Relaxed structures: Ba3ZrTi2O9

Hydrostatic pressure was applied to Ba3ZrTi2O9. The atoms and the lattice relaxed at each pressure.

Ba3ZrTi2O9 (Pmm2), at 1.5 GPa, relaxed in r2SCAN (VASP):
{"group": "Pmm2", "cell": {"a": 4.067, "b": 12.071, "c": 4.137}, "sites": [["Ba", "1b", 0, 0.5, 0.011], ["Ba", "2g", 0, 0.1752, 0.0041], ["O", "1a", 0, 0, 0.4942], ["O", "1c", 0.5, 0, 0.9947], ["O", "1d", 0.5, 0.5, 0.4824], ["O", "2g", 0, 0.337, 0.4914], ["O", "2h", 0.5, 0.1767, 0.4863], ["O", "2h", 0.5, 0.3372, 0.971], ["Ti", "2h", 0.5, 0.3375, 0.5273], ["Zr", "1c", 0.5, 0, 0.4971]]}

Ba3ZrTi2O9 (Pmm2), at 1.5 GPa, relaxed in PBEsol (VASP):
{"group": "Pmm2", "cell": {"a": 4.043, "b": 11.998, "c": 4.106}, "sites": [["Ba", "1b", 0, 0.5, 0.0117], ["Ba", "2g", 0, 0.1753, 0.0047], ["O", "1a", 0, 0, 0.4927], ["O", "1c", 0.5, 0, 0.9945], ["O", "1d", 0.5, 0.5, 0.481], ["O", "2g", 0, 0.3371, 0.4914], ["O", "2h", 0.5, 0.1767, 0.485], ["O", "2h", 0.5, 0.3372, 0.9735], ["Ti", "2h", 0.5, 0.3375, 0.5267], ["Zr", "1c", 0.5, 0, 0.4973]]}

Ba3ZrTi2O9 (Pmm2), at 3 GPa, relaxed in r2SCAN (VASP):
{"group": "Pmm2", "cell": {"a": 4.056, "b": 12.044, "c": 4.117}, "sites": [["Ba", "1b", 0, 0.5, 0.0098], ["Ba", "2g", 0, 0.1751, 0.0033], ["O", "1a", 0, 0, 0.4945], ["O", "1c", 0.5, 0, 0.9948], ["O", "1d", 0.5, 0.5, 0.483], ["O", "2g", 0, 0.337, 0.4916], ["O", "2h", 0.5, 0.1767, 0.4866], ["O", "2h", 0.5, 0.3371, 0.9731], ["Ti", "2h", 0.5, 0.3375, 0.5258], ["Zr", "1c", 0.5, 0, 0.4968]]}

Ba3ZrTi2O9 (Pmm2), at 3 GPa, relaxed in PBEsol (VASP):
{"group": "Pmm2", "cell": {"a": 4.033, "b": 11.97, "c": 4.087}, "sites": [["Ba", "1b", 0, 0.5, 0.0103], ["Ba", "2g", 0, 0.1753, 0.0038], ["O", "1a", 0, 0, 0.4934], ["O", "1c", 0.5, 0, 0.9947], ["O", "1d", 0.5, 0.5, 0.4816], ["O", "2g", 0, 0.3371, 0.4917], ["O", "2h", 0.5, 0.1766, 0.4853], ["O", "2h", 0.5, 0.3372, 0.9755], ["Ti", "2h", 0.5, 0.3375, 0.5251], ["Zr", "1c", 0.5, 0, 0.497]]}

Ba3ZrTi2O9 (Pmm2), at 6 GPa, relaxed in r2SCAN (VASP):
{"group": "Pmm2", "cell": {"a": 4.036, "b": 11.991, "c": 4.081}, "sites": [["Ba", "1b", 0, 0.5, 0.0076], ["Ba", "2g", 0, 0.1751, 0.0019], ["O", "1a", 0, 0, 0.4949], ["O", "1c", 0.5, 0, 0.9948], ["O", "1d", 0.5, 0.5, 0.4841], ["O", "2g", 0, 0.337, 0.4921], ["O", "2h", 0.5, 0.1766, 0.4872], ["O", "2h", 0.5, 0.3371, 0.9769], ["Ti", "2h", 0.5, 0.3374, 0.5228], ["Zr", "1c", 0.5, 0, 0.4964]]}

Ba3ZrTi2O9 (Pmm2), at 6 GPa, relaxed in PBEsol (VASP):
{"group": "Pmm2", "cell": {"a": 4.013, "b": 11.917, "c": 4.052}, "sites": [["Ba", "1b", 0, 0.5, 0.0079], ["Ba", "2g", 0, 0.1752, 0.0023], ["O", "1a", 0, 0, 0.4941], ["O", "1c", 0.5, 0, 0.9949], ["O", "1d", 0.5, 0.5, 0.4827], ["O", "2g", 0, 0.3371, 0.4921], ["O", "2h", 0.5, 0.1766, 0.486], ["O", "2h", 0.5, 0.3371, 0.9791], ["Ti", "2h", 0.5, 0.3375, 0.5221], ["Zr", "1c", 0.5, 0, 0.4967]]}
